Computed properties of ZrIrLiAl (F-43m)

ZrIrLiAl was modelled from ZrIrCuAl (F-43m) by replacing Cu by Li.

Method
PBEsol: plane-wave DFT (our DFT code), gave the structure
HSE06: hybrid DFT (our DFT code), relaxed for itself
SevenNet-l3i5: machine-learned potential, relaxed for itself
mBEEF: meta-GGA DFT (VASP), relaxed for itself

Computing times, on virtual CPUs of a shared AMD EPYC server
Method | k-points | One run
PBEsol (our DFT code) | 11×11×11 | 17 s on 1 CPU
mBEEF (VASP) | 11×11×11 | not given
r2SCAN (our DFT code) | 11×11×11 | 21 s on 1 CPU
HSE06 (our DFT code) | 9×9×9 | 38 s on 4 CPUs
HSE12s (our DFT code) | 9×9×9 | 44 s on 4 CPUs
RPA@r2SCAN (VASP) | n/a | not given
SevenNet-l3i5 | n/a | under 1 s on 1 CPU
One run is the wall time to compute the 4-atom cell from scratch, at fixed geometry with those k-points, plus any analysis of its bands, orbitals and charges, which differs between methods. The RPA's time for a cell covers about twenty starts of its program, on the primitive cell and several k-meshes, which count as one run.

The Fermi velocity is from interpolated bands, which at times puts it 10 to 20% too low. HSE06 tends to make a metal's bands too wide and its moments too large, so a GGA is often nearer to measurement. mBEEF is a meta-GGA that was fitted to molecules, solids and adsorption together. The density of states is a broadened average over interpolated bands, and can be 20% or more from the value at the Fermi level itself.

Structure
The crystal is cubic, F-43m (No. 216), with a = 6.263 Å. Its sites are Al 4b (0, 0, 1/2); Li 4d (1/4, 1/4, 3/4); Zr 4a (0, 0, 0); Ir 4c (1/4, 1/4, 1/4).

Properties
Property | PBEsol | HSE06 | SevenNet-l3i5 | mBEEF
Formation energy (eV/atom) | −0.716 | −0.836 | −0.699 | −0.821
Volume per atom (Å³) | 15.36 | 15.48 | 15.98 | 15.26
Bulk modulus (GPa) | 147 | 149 | n/a | n/a
Density of states at E_F (states/eV per atom) | 0.93 | 0.82 | n/a | 0.93
Shear modulus (GPa) | 67 | 67 | n/a | n/a
Debye temperature from elasticity (K) | 374 | 375 | n/a | n/a
Highest phonon at Γ (cm⁻¹) | 423 | 430 | 312 | n/a
Mean Fermi velocity (10⁵ m/s) | 2.5 | 2.9 | n/a | 2.5

It has no band gap in PBEsol, and the states at the Fermi level are mainly Zr d and Al p. It has none in HSE06 or HSE12s either.

Stability
At 0 K, PBEsol finds no imaginary vibration at the zone centre, though SevenNet-l3i5 finds almost no stiffness against one strain. The RPA's numerical error is about 5 meV per atom in a crystal with a clear gap and 15 in one without, or at times three times that, so it doesn't resolve smaller differences. In RPA@r2SCAN (VASP), at the PBEsol geometry and so with some strain energy, this crystal's formation energy from the elements is −0.725 eV/atom.